Relaxed structures: VTe2

In VTe2, the spins of the V atoms were started parallel, alternating in sign from one plane of V to the next, or absent. The atoms, the lattice and the sizes of the moments relaxed in each state.

VTe2 (P-3m1), spins ferromagnetic, relaxed in rev-vdW-DF2 (VASP):
{"group": "P-3m1", "cell": {"a": 3.617, "c": 6.55}, "sites": [["Te", "2d", "1/3", "2/3", 0.26], ["V", "1a", 0, 0, 0]]}

VTe2 (P-3m1), spins ferromagnetic, relaxed in LDA (GPAW) (doubtful):
{"group": "P-3m1", "cell": {"a": 3.521, "c": 6.323}, "sites": [["Te", "2d", "1/3", "2/3", 0.2654], ["V", "1a", 0, 0, 0]]}

VTe2 (P-3m1), spins ferromagnetic, relaxed in r2SCAN+D3(BJ) (GPAW):
{"group": "P-3m1", "cell": {"a": 3.694, "c": 6.474}, "sites": [["Te", "2d", "1/3", "2/3", 0.2575], ["V", "1a", 0, 0, 0]]}

VTe2 (P-3m1), spins alternating (0001) planes, relaxed in rev-vdW-DF2 (VASP):
{"group": "P-3m1", "cell": {"a": 3.615, "c": 6.57}, "sites": [["Te", "2d", "1/3", "2/3", 0.2593], ["V", "1a", 0, 0, 0]]}

VTe2 (started in P-3m1), spins alternating (10-10) planes, relaxed in rev-vdW-DF2 (VASP):
{"group": "C2/m", "cell": {"a": 6.309, "b": 3.623, "c": 6.494, "beta": 90.41}, "sites": [["Te", "4i", 0.1673, 0.5, 0.2614], ["V", "2a", 0, 0, 0]]}

VTe2 (started in P-3m1), spins alternating (10-11) planes, relaxed in rev-vdW-DF2 (VASP):
{"group": "C2/m", "cell": {"a": 6.29, "b": 3.616, "c": 6.526, "beta": 90.29}, "sites": [["Te", "4i", 0.1668, 0.5, 0.2605], ["V", "2a", 0, 0, 0]]}

VTe2 (P-3m1), no spin, relaxed in rev-vdW-DF2 (VASP):
{"group": "P-3m1", "cell": {"a": 3.594, "c": 6.572}, "sites": [["Te", "2d", "1/3", "2/3", 0.2596], ["V", "1a", 0, 0, 0]]}

VTe2 (P-3m1), no spin, relaxed in LDA (GPAW):
{"group": "P-3m1", "cell": {"a": 3.521, "c": 6.324}, "sites": [["Te", "2d", "1/3", "2/3", 0.2653], ["V", "1a", 0, 0, 0]]}

VTe2 (P-3m1), no spin, relaxed in r2SCAN+D3(BJ) (GPAW):
{"group": "P-3m1", "cell": {"a": 3.58, "c": 6.737}, "sites": [["Te", "2d", "1/3", "2/3", 0.2522], ["V", "1a", 0, 0, 0]]}
